Hf3S4Se2 (Cm)

The starting structure is that of HfS2 (P-3m1), with 1/3 of the S replaced by Se in one ordered arrangement.

VASP relaxed the cell in PBE+D3(BJ), with PBE PAW potentials (S, Se, Hf_pv), a 450 eV cutoff, Gaussian smearing of 0.02 eV. That geometry also served for the hybrid HSE06@PBE (GPAW). A copy was also relaxed with the machine-learned potential SevenNet-0+D3(BJ).

Computing times, on virtual CPUs of a shared server
Method | k-points | One run
PBE+D3(BJ) (VASP) | 7×7×3 | not given
HSE06@PBE (GPAW) | 4×4×2 | 6.8 min on 2 CPUs
SevenNet-0+D3(BJ) | n/a | under 1 s on 1 CPU
One run is the wall time to compute the 9-atom cell from scratch, at fixed geometry with those k-points, plus any analysis of its bands, orbitals and charges, which differs between methods.

The formation energy's elemental references include the S8 molecule.

data_Hf3S4Se2
_symmetry_space_group_name_H-M 'Cm'
_symmetry_Int_Tables_number 8
_cell_length_a 13.35
_cell_length_b 3.639
_cell_length_c 8.614
_cell_angle_alpha 90
_cell_angle_beta 104.94
_cell_angle_gamma 90
loop_
_atom_site_label
_atom_site_fract_x
_atom_site_fract_y
_atom_site_fract_z
S1 0.1951 0 0.1387
S2 0.4758 0 0.191
S3 0.8607 0 0.4713
S4 0.5276 0 0.8066
Se1 0.7999 0 0.8681
Se2 0.1324 0 0.5327
Hf1 0.0027 0 0.0004
Hf2 0.6686 0 0.3282
Hf3 0.3373 0 0.6629

Band gap (eV): PBE+D3(BJ) gives 0.64, HSE06@PBE gives 1.47
Formation energy (eV/atom): PBE+D3(BJ) gives −1.575, SevenNet-0+D3(BJ) gives −1.588
Volume per atom (Å³): PBE+D3(BJ) gives 22.46, SevenNet-0+D3(BJ) gives 22.16
Bulk modulus (GPa): SevenNet-0+D3(BJ) gives 43

In PBE+D3(BJ) the gap is indirect; the valence edge is mainly Se p and S p; the conduction edge is mainly Hf d.

The measured band gap is 1.664 eV at 300 K (Lin et al., 2022; on samples of about this composition whose sites are disordered), while HSE06@PBE gives 1.47 eV.

At 0 K, SevenNet-0+D3(BJ) finds no imaginary vibration in a supercell of 36 atoms.